Cu2ZnSiS3Te (Amm2)

This crystal was modelled from Cu2ZnSiS3Te (Cm) by rearranging the S and Te atoms into a pattern of space group Cm.

Structure relaxed by PBEsol in the program GPAW. Also run on that structure: G0W0@PBEsol (VASP). Relaxed separately: the machine-learned potential PET-OMat-S.

Computing times, on virtual CPUs of a shared Intel Xeon server
Method | k-points | One run
PBEsol (GPAW) | 4×4×4 | 7.1 min on 6 CPUs
r2SCAN (VASP) | 4×4×4 | not given
HSE06 (VASP) | 3×3×2 | not given
G0W0@PBEsol (VASP) | 2×2×2 | not given
evGW0@r2SCAN (VASP) | 2×2×1 | not given
PET-OMat-S | n/a | under 1 s on 1 CPU
One run is the wall time to compute the 16-atom cell from scratch, at fixed geometry with those k-points, plus any analysis of its bands, orbitals and charges, which differs between methods.

The G0W0@PBEsol gap is rough, as its basis and k-mesh aren't fully converged. Spin-orbit coupling is left out of the properties listed below, though the crystal holds Te. The formation energy's elemental references include the S8 molecule.

The crystal is orthorhombic, Amm2 (No. 38), with a = 7.543 Å, b = 7.694 Å, c = 10.750 Å. Its sites are Si 2a (0, 0, 0.2536), 2b (1/2, 0, 0.7383); S 4c (0.246, 0, 0.3635), 4c (0.278, 0, 0.8678), 4e (1/2, 0.268, 0.1211); Te 4d (0, 0.248, 0.1078); Cu 8f (0.279, 0.247, 0.4770); Zn 2b (1/2, 0, 0.2334), 2a (0, 0, 0.7636).

At 0 K, PET-OMat-S finds no imaginary vibration in a supercell of 64 atoms. In PBEsol another ordering, of space group Cm, lies 10 meV/atom lower.

Band gap (eV): PBEsol gives 0.61, G0W0@PBEsol gives 1.37
Formation energy (eV/atom): PBEsol gives −0.434, PET-OMat-S gives −0.416
Volume per atom (Å³): PBEsol gives 19.50, PET-OMat-S gives 20.29
Bulk modulus (GPa): PET-OMat-S gives 68

In PBEsol the gap is direct in this ordered cell; the valence edge is mainly Cu d, Te p and S p. The self-consistent evGW0@r2SCAN in the program VASP gives a band gap of 1.57 eV. The hybrid HSE06 in the program VASP disagrees on the band gap, giving 1.75 eV.